Crystal record: HoY2Mn8Ge6 (Fmmm)

The starting structure is that of Y3Os8B6 (Fmmm), with the Y on one of its sites replaced by Ho, Os replaced by Mn, and B replaced by Ge.

VASP relaxed the atoms and the lattice in PBE, with PBE PAW potentials (Mn_pv, Ge_d, Y_sv, Ho_3), a 520 eV cutoff, Gaussian smearing of 0.1 eV and 6×6×6 k-points along the computed cell's own vectors. The spins are collinear and spin–orbit coupling is left out, so no moment has an orbital part. An atom's moment is the part within a sphere round it, so the atoms' moments needn't add up to the cell's. In a test, such moments on V to Ni lay typically 0.2 to 0.4 μB from measured ordered moments. In a test, a search of spin orders like the one below ended with antiparallel spins for three in four known antiferromagnets, and with parallel ones for seven in eight ferromagnets.

Computing times, on virtual CPUs of a shared server
Method | k-points | Work | Runs | Total CPU time
PBE (VASP) | 6×6×6 | 1 cell of 17 atoms, relaxed | 6 | 15 h
A total includes any relaxation, mostly from another method's geometry, and further runs for band edges, spin states, other properties or references, whose cells and meshes can differ.

The atoms moved far, or the cell changed much in shape, as it relaxed. So its bonds may not be those of the starting structure. The 4f electrons of Ho are frozen in the core, as in Ho³⁺, so no computed moment includes theirs. By Hund's rules the free ion has 10 μB, from spin and orbit together, and a crystal's field can lower that. The PBE formation energy is against the pure elements, each relaxed by the same method, and has no fitted corrections. In a test on known compounds, such values lay typically 0.05 eV per atom from measured enthalpies, and over 0.18 in one case of ten. It doesn't show whether the crystal is stable against other compounds.

Net spin moment of the 17-atom cell, without the 4f electrons of Ho: PBE gives 16.29 μB
Formation energy: PBE gives −0.279 eV/atom
Volume: PBE gives 16.55 Å³ per atom

In PBE the state given has antiparallel spins that don't cancel, and no gap or one of under 0.1 eV. Its spins started with sizes of 4 μB on Mn. The crystal was first relaxed from a start with parallel spins, and two other patterns of signs were then tried at that geometry. The first state is the one given. The nearest other had antiparallel spins that don't cancel, with a net moment of 4.41 μB for this cell, and lay 34 meV per atom of Mn above it. An order that wasn't tried may lie lower. The relaxation kept the symmetry of the atoms and their starting spins. Any distortions of under 0.02 Å were then averaged out.

The crystal is orthorhombic (Fmmm). Its 17-atom cell in JSON:
{"lattice_angstrom": [[5.4652, 0.0, 0.0], [-2.7326, -4.7653, 0.0], [-2.7326, 0.0, -10.8007]], "species": ["Mn", "Mn", "Mn", "Mn", "Mn", "Mn", "Mn", "Mn", "Ge", "Ge", "Ge", "Ge", "Ge", "Ge", "Y", "Y", "Ho"], "fractional": [[0.5816, 0.0, 0.1632], [0.4093, 0.5, 0.8186], [0.9093, 0.5, 0.8186], [0.0907, 0.5, 0.1814], [0.4184, 0.0, 0.8368], [0.75, 0.5, 0.5], [0.5907, 0.5, 0.1814], [0.25, 0.5, 0.5], [0.1833, 0.7154, 0.6512], [0.8167, 0.2846, 0.3488], [0.5321, 0.7154, 0.3488], [0.323, 0.6461, 0.0], [0.4679, 0.2846, 0.6512], [0.677, 0.3539, 0.0], [0.8272, 0.0, 0.6545], [0.1728, 0.0, 0.3455], [0.0, 0.0, 0.0]]}

Spin moments in μB, without the 4f electrons of Ho, in the same order of atoms:
PBE: 1.97 2.43 2.43 2.43 1.97 2.08 2.43 2.08 −0.10 −0.10 −0.10 −0.12 −0.10 −0.12 −0.22 −0.22 −0.36